Relaxed structures: Sr2PbB3P3O15

A uniaxial stress strained Sr2PbB3P3O15 along [100]. Positive strain is tensile. Indices refer to the conventional cell of the ordered crystal (C2). On the hexagonal axes of the simpler crystal in which Sr and Pb aren't told apart, [100] is of the type <10-10>. The atoms and the rest of the lattice relaxed, so that the only stress is the imposed one.

Sr2PbB3P3O15 (C2), relaxed in r2SCAN (VASP):
{"group": "C2", "cell": {"a": 11.916, "b": 6.884, "c": 6.848, "beta": 90.03}, "sites": [["B", "2a", 0, 0.0983, 0], ["B", "4c", 0.0495, 0.951, 0.3339], ["O", "2b", 0, 0.0449, 0.5], ["O", "4c", 0.022, 0.9781, 0.8328], ["O", "4c", 0.0697, 0.483, 0.6427], ["O", "4c", 0.075, 0.7388, 0.3744], ["O", "4c", 0.0937, 0.2413, 0.0395], ["O", "4c", 0.1686, 0.0192, 0.2948], ["O", "4c", 0.2084, 0.6542, 0.9798], ["O", "4c", 0.2248, 0.3613, 0.3104], ["P", "2b", 0, 0.5964, 0.5], ["P", "4c", 0.2019, 0.2017, 0.1669], ["Pb", "2a", 0, 0.6095, 0], ["Sr", "4c", 0.1972, 0.1968, 0.6669]]}

Sr2PbB3P3O15 (C2), +1% uniaxial strain along [100], relaxed in r2SCAN (VASP):
{"group": "C2", "cell": {"a": 12.035, "b": 6.86, "c": 6.84, "beta": 90.06}, "sites": [["B", "2b", 0, 0.0981, 0.5], ["B", "4c", 0.0494, 0.951, 0.8346], ["O", "2a", 0, 0.0455, 0], ["O", "4c", 0.0212, 0.9772, 0.3327], ["O", "4c", 0.0686, 0.4818, 0.1438], ["O", "4c", 0.075, 0.7383, 0.8755], ["O", "4c", 0.0936, 0.241, 0.5384], ["O", "4c", 0.1676, 0.0194, 0.7956], ["O", "4c", 0.2095, 0.6542, 0.4784], ["O", "4c", 0.2232, 0.3627, 0.8103], ["P", "2a", 0, 0.5954, 0], ["P", "4c", 0.2008, 0.202, 0.6668], ["Pb", "2b", 0, 0.6107, 0.5], ["Sr", "4c", 0.1973, 0.1977, 0.1675]]}

Sr2PbB3P3O15 (C2), +1% uniaxial strain along [100], relaxed in PBEsol (VASP):
{"group": "C2", "cell": {"a": 12.029, "b": 6.849, "c": 6.83, "beta": 90.0}, "sites": [["B", "2b", 0, 0.0986, 0.5], ["B", "4c", 0.0501, 0.9503, 0.8349], ["O", "2a", 0, 0.0459, 0], ["O", "4c", 0.021, 0.9761, 0.3327], ["O", "4c", 0.0685, 0.4797, 0.1463], ["O", "4c", 0.076, 0.7376, 0.875], ["O", "4c", 0.0935, 0.2418, 0.5371], ["O", "4c", 0.1683, 0.0186, 0.7967], ["O", "4c", 0.2086, 0.6554, 0.4811], ["O", "4c", 0.2238, 0.3642, 0.8123], ["P", "2a", 0, 0.5937, 0], ["P", "4c", 0.2014, 0.2029, 0.6665], ["Pb", "2b", 0, 0.6141, 0.5], ["Sr", "4c", 0.1968, 0.1973, 0.1675]]}

Sr2PbB3P3O15 (C2), +2% uniaxial strain along [100], relaxed in r2SCAN (VASP):
{"group": "C2", "cell": {"a": 12.154, "b": 6.837, "c": 6.832, "beta": 90.13}, "sites": [["B", "2b", 0, 0.098, 0.5], ["B", "4c", 0.0494, 0.9509, 0.8353], ["O", "2a", 0, 0.046, 0], ["O", "4c", 0.0205, 0.9765, 0.3327], ["O", "4c", 0.0675, 0.4806, 0.1449], ["O", "4c", 0.0748, 0.7378, 0.8764], ["O", "4c", 0.0934, 0.2408, 0.5377], ["O", "4c", 0.1665, 0.0196, 0.7964], ["O", "4c", 0.2108, 0.654, 0.477], ["O", "4c", 0.2217, 0.3639, 0.8104], ["P", "2a", 0, 0.5945, 0], ["P", "4c", 0.1997, 0.2024, 0.6669], ["Pb", "2b", 0, 0.6115, 0.5], ["Sr", "4c", 0.1974, 0.1985, 0.1682]]}

Sr2PbB3P3O15 (C2), +2% uniaxial strain along [100], relaxed in PBEsol (VASP):
{"group": "C2", "cell": {"a": 12.148, "b": 6.826, "c": 6.822, "beta": 90.06}, "sites": [["B", "2b", 0, 0.0985, 0.5], ["B", "4c", 0.05, 0.9503, 0.8355], ["O", "2a", 0, 0.0464, 0], ["O", "4c", 0.0203, 0.9753, 0.3327], ["O", "4c", 0.0675, 0.4785, 0.1473], ["O", "4c", 0.0758, 0.7371, 0.8759], ["O", "4c", 0.0933, 0.2416, 0.5362], ["O", "4c", 0.1673, 0.0188, 0.7975], ["O", "4c", 0.2098, 0.6553, 0.4797], ["O", "4c", 0.2223, 0.3654, 0.8124], ["P", "2a", 0, 0.5928, 0], ["P", "4c", 0.2003, 0.2033, 0.6666], ["Pb", "2b", 0, 0.615, 0.5], ["Sr", "4c", 0.1969, 0.1982, 0.1682]]}

Sr2PbB3P3O15 (C2), +3% uniaxial strain along [100], relaxed in r2SCAN (VASP):
{"group": "C2", "cell": {"a": 12.274, "b": 6.814, "c": 6.825, "beta": 90.23}, "sites": [["B", "2a", 0, 0.0979, 0], ["B", "4c", 0.0492, 0.9509, 0.336], ["O", "2b", 0, 0.0465, 0.5], ["O", "4c", 0.0199, 0.9758, 0.8327], ["O", "4c", 0.0665, 0.4794, 0.6459], ["O", "4c", 0.0745, 0.7372, 0.3773], ["O", "4c", 0.0931, 0.2409, 0.0372], ["O", "4c", 0.1654, 0.0198, 0.2974], ["O", "4c", 0.2124, 0.6537, 0.9755], ["O", "4c", 0.2202, 0.3652, 0.3107], ["P", "2b", 0, 0.5936, 0.5], ["P", "4c", 0.1985, 0.2027, 0.1671], ["Pb", "2a", 0, 0.6118, 0], ["Sr", "4c", 0.1974, 0.1994, 0.6691]]}

Sr2PbB3P3O15 (C2), +3% uniaxial strain along [100], relaxed in PBEsol (VASP):
{"group": "C2", "cell": {"a": 12.267, "b": 6.804, "c": 6.814, "beta": 90.16}, "sites": [["B", "2a", 0, 0.0986, 0], ["B", "4c", 0.0499, 0.9503, 0.3361], ["O", "2b", 0, 0.0468, 0.5], ["O", "4c", 0.0197, 0.9747, 0.8327], ["O", "4c", 0.0666, 0.4773, 0.6482], ["O", "4c", 0.0755, 0.7365, 0.3766], ["O", "4c", 0.093, 0.2417, 0.0358], ["O", "4c", 0.1662, 0.019, 0.2984], ["O", "4c", 0.2114, 0.655, 0.9783], ["O", "4c", 0.221, 0.3666, 0.3127], ["P", "2b", 0, 0.5918, 0.5], ["P", "4c", 0.1992, 0.2036, 0.1668], ["Pb", "2a", 0, 0.6154, 0], ["Sr", "4c", 0.1969, 0.199, 0.6689]]}

Sr2PbB3P3O15 (C2), +3% uniaxial strain along [100], other dimensions held, relaxed in r2SCAN (VASP):
{"group": "C2", "cell": {"a": 12.273, "b": 6.883, "c": 6.848, "beta": 90.03}, "sites": [["B", "2b", 0, 0.0973, 0.5], ["B", "4c", 0.0491, 0.951, 0.8353], ["O", "2a", 0, 0.0449, 0], ["O", "4c", 0.0198, 0.9764, 0.3327], ["O", "4c", 0.0673, 0.4824, 0.1438], ["O", "4c", 0.074, 0.7386, 0.8758], ["O", "4c", 0.0931, 0.239, 0.537], ["O", "4c", 0.1653, 0.0203, 0.7969], ["O", "4c", 0.2123, 0.6533, 0.4759], ["O", "4c", 0.22, 0.3633, 0.8091], ["P", "2a", 0, 0.5959, 0], ["P", "4c", 0.1984, 0.2017, 0.6667], ["Pb", "2b", 0, 0.6127, 0.5], ["Sr", "4c", 0.1972, 0.1985, 0.1684]]}

Sr2PbB3P3O15 (C2), +3% uniaxial strain along [100], other dimensions held, relaxed in PBEsol (VASP):
{"group": "C2", "cell": {"a": 12.267, "b": 6.872, "c": 6.838, "beta": 90.01}, "sites": [["B", "2a", 0, 0.9021, 0], ["B", "4c", 0.0498, 0.0497, 0.6644], ["O", "2b", 0, 0.9547, 0.5], ["O", "4c", 0.0196, 0.0247, 0.1672], ["O", "4c", 0.0674, 0.5197, 0.3539], ["O", "4c", 0.0749, 0.2621, 0.6248], ["O", "4c", 0.093, 0.7602, 0.9644], ["O", "4c", 0.166, 0.9805, 0.702], ["O", "4c", 0.2113, 0.3455, 0.0214], ["O", "4c", 0.2208, 0.6352, 0.6888], ["P", "2b", 0, 0.4058, 0.5], ["P", "4c", 0.199, 0.7974, 0.8335], ["Pb", "2a", 0, 0.3833, 0], ["Sr", "4c", 0.1966, 0.802, 0.3315]]}
